Relaxed structures: MnCo5

In MnCo5, every Mn atom was replaced by Cu, Ru or W. Each began in the structure of MnCo5, and the atoms and the lattice relaxed within its symmetry.

CuCo5 (Cmmm), spin-polarized, relaxed in PBEsol (VASP):
{"group": "Cmmm", "cell": {"a": 3.5, "b": 10.293, "c": 3.505}, "sites": [["Co", "2c", 0, 0.5, 0.5], ["Co", "4i", 0, 0.3296, 0], ["Co", "4j", 0, 0.1682, 0.5], ["Cu", "2a", 0, 0, 0]]}

RuCo5 (Cmmm), spin-polarized, relaxed in PBEsol (VASP):
{"group": "Cmmm", "cell": {"a": 3.504, "b": 10.484, "c": 3.503}, "sites": [["Co", "2c", 0, 0.5, 0.5], ["Co", "4i", 0, 0.3309, 0], ["Co", "4j", 0, 0.1693, 0.5], ["Ru", "2a", 0, 0, 0]]}

WCo5 (Cmmm), held on the lattice of MnCo5, spin-polarized, relaxed in PBEsol (VASP):
{"group": "Cmmm", "cell": {"a": 3.467, "b": 10.536, "c": 3.454}, "sites": [["Co", "2c", 0, 0.5, 0.5], ["Co", "4i", 0, 0.3303, 0], ["Co", "4j", 0, 0.1714, 0.5], ["W", "2a", 0, 0, 0]]}
